Relaxed structures: Li2AgInCl6

In Li2AgInCl6, every Ag atom was replaced by Na, K or Au. Each began in the structure of Li2AgInCl6, and the atoms and the lattice relaxed within its symmetry.

Li2AgInCl6 (R3), relaxed in optB88-vdW (CP2K):
{"group": "R3", "cell": {"a": 6.548, "c": 17.733}, "sites": [["Ag", "3a", 0, 0, 0.2152], ["Cl", "9b", 0.0104, 0.6244, 0.2549], ["Cl", "9b", 0.014, 0.3454, 0.7536], ["In", "3a", 0, 0, 0.6833], ["Li", "3a", 0, 0, 0.0009], ["Li", "3a", 0, 0, 0.4845]]}

Li2NaInCl6 (R3), relaxed in PBEsol (our DFT code):
{"group": "R3", "cell": {"a": 6.481, "c": 17.863}, "sites": [["Cl", "9b", 0.0039, 0.3276, 0.9122], ["Cl", "9b", 0.0503, 0.7023, 0.074], ["In", "3a", 0, 0, 0.3168], ["Li", "3a", 0, 0, 0.0022], ["Li", "3a", 0, 0, 0.5083], ["Na", "3a", 0, 0, 0.8044]]}

Li2NaInCl6 (R3), relaxed in optB88-vdW (CP2K):
{"group": "R3", "cell": {"a": 6.551, "c": 17.9}, "sites": [["Cl", "9b", 0.0002, 0.3231, 0.9114], ["Cl", "9b", 0.0487, 0.7024, 0.0745], ["In", "3a", 0, 0, 0.3156], ["Li", "3a", 0, 0, 0.0037], ["Li", "3a", 0, 0, 0.5104], ["Na", "3a", 0, 0, 0.8031]]}

Li2KInCl6 (R-3), relaxed in PBEsol (our DFT code):
{"group": "R-3", "cell": {"a": 6.358, "c": 22.307}, "sites": [["Cl", "18f", 0.0016, 0.6714, 0.0629], ["In", "3a", 0, 0, 0], ["K", "3b", 0, 0, 0.5], ["Li", "6c", 0, 0, 0.3292]]}

Li2KInCl6 (R-3), relaxed in optB88-vdW (CP2K):
{"group": "R-3", "cell": {"a": 6.426, "c": 22.079}, "sites": [["Cl", "18f", 0.0012, 0.3371, 0.602], ["In", "3a", 0, 0, 0], ["K", "3b", 0, 0, 0.5], ["Li", "6c", 0, 0, 0.3281]]}

Li2AuInCl6 (R3), unstable to distortion according to a learned potential, relaxed in PBEsol (our DFT code):
{"group": "R3", "cell": {"a": 6.46, "c": 17.816}, "sites": [["Au", "3a", 0, 0, 0.7471], ["Cl", "9b", 0.0057, 0.3453, 0.5855], ["Cl", "9b", 0.0479, 0.7025, 0.0823], ["In", "3a", 0, 0, 0.3213], ["Li", "3a", 0, 0, 0.5231], ["Li", "3a", 0, 0, 0.9955]]}

Li2AuInCl6 (R3), unstable to distortion according to a learned potential, relaxed in optB88-vdW (CP2K):
{"group": "R3", "cell": {"a": 6.548, "c": 17.787}, "sites": [["Au", "3a", 0, 0, 0.2515], ["Cl", "9b", 0.0092, 0.6241, 0.25], ["Cl", "9b", 0.0149, 0.3428, 0.7496], ["In", "3a", 0, 0, 0.6801], ["Li", "3a", 0, 0, 0.0036], ["Li", "3a", 0, 0, 0.4755]]}

Li2NaInCl6 (R3), held on the lattice of Li2AgInCl6, relaxed in r2SCAN (our DFT code):
{"group": "R3", "cell": {"a": 6.497, "c": 17.872}, "sites": [["Cl", "9b", 0.0041, 0.3425, 0.578], ["Cl", "9b", 0.0451, 0.6963, 0.0732], ["In", "3a", 0, 0, 0.3168], ["Li", "3a", 0, 0, 0.0037], ["Li", "3a", 0, 0, 0.5097], ["Na", "3a", 0, 0, 0.8067]]}

Li2NaInCl6 (R3), held on the lattice of Li2AgInCl6, relaxed in PBEsol (our DFT code):
{"group": "R3", "cell": {"a": 6.436, "c": 17.658}, "sites": [["Cl", "9b", 0.0011, 0.3257, 0.912], ["Cl", "9b", 0.0497, 0.7036, 0.0747], ["In", "3a", 0, 0, 0.3166], ["Li", "3a", 0, 0, 0.0016], ["Li", "3a", 0, 0, 0.5078], ["Na", "3a", 0, 0, 0.8042]]}

Li2NaInCl6 (R3), held on the lattice of Li2AgInCl6, relaxed in optB88-vdW (CP2K):
{"group": "R3", "cell": {"a": 6.549, "c": 17.722}, "sites": [["Cl", "9b", 0.0109, 0.3434, 0.5779], ["Cl", "9b", 0.0486, 0.7024, 0.0748], ["In", "3a", 0, 0, 0.3152], ["Li", "3a", 0, 0, 0.0039], ["Li", "3a", 0, 0, 0.5102], ["Na", "3a", 0, 0, 0.8031]]}
